Relaxed structures: HfTi2N3

In HfTi2N3, one N atom in 12 (next to 6 Ti) was replaced by C, F or Cl. All runs used one cell of 24 atoms, in which the atoms and the lattice relaxed.

C substituting for N (next to 6 Ti) in HfTi2N3 (P-3m1), 1 in 12, relaxed in PBEsol:
{"group": "P-3m1", "cell": {"a": 6.137, "c": 7.43}, "sites": [["C", "1b", 0, 0, 0.5], ["Hf", "1a", 0, 0, 0], ["Hf", "3e", 0, 0.5, 0], ["N", "2d", "1/3", "2/3", 0.1755], ["N", "3f", 0, 0.5, 0.5], ["N", "6i", 0.1673, 0.3346, 0.8238], ["Ti", "2d", "1/3", "2/3", 0.6567], ["Ti", "6i", 0.1647, 0.3294, 0.3431]]}

F substituting for N (next to 6 Ti) in HfTi2N3 (P-3m1), 1 in 12, relaxed in PBEsol:
{"group": "P-3m1", "cell": {"a": 6.163, "c": 7.445}, "sites": [["F", "1b", 0, 0, 0.5], ["Hf", "1a", 0, 0, 0], ["Hf", "3e", 0, 0.5, 0], ["N", "2d", "1/3", "2/3", 0.1698], ["N", "3f", 0, 0.5, 0.5], ["N", "6i", 0.1646, 0.3293, 0.8193], ["Ti", "2d", "1/3", "2/3", 0.6548], ["Ti", "6i", 0.1815, 0.3629, 0.3312]]}

Cl substituting for N (next to 6 Ti) in HfTi2N3 (P-3m1), 1 in 12, relaxed in PBEsol:
{"group": "P-3m1", "cell": {"a": 6.221, "c": 7.534}, "sites": [["Cl", "1b", 0, 0, 0.5], ["Hf", "1a", 0, 0, 0], ["Hf", "3e", 0, 0.5, 0], ["N", "2d", "1/3", "2/3", 0.1585], ["N", "3f", 0, 0.5, 0.5], ["N", "6i", 0.1656, 0.3313, 0.8228], ["Ti", "2d", "1/3", "2/3", 0.6542], ["Ti", "6i", 0.1874, 0.3749, 0.3266]]}
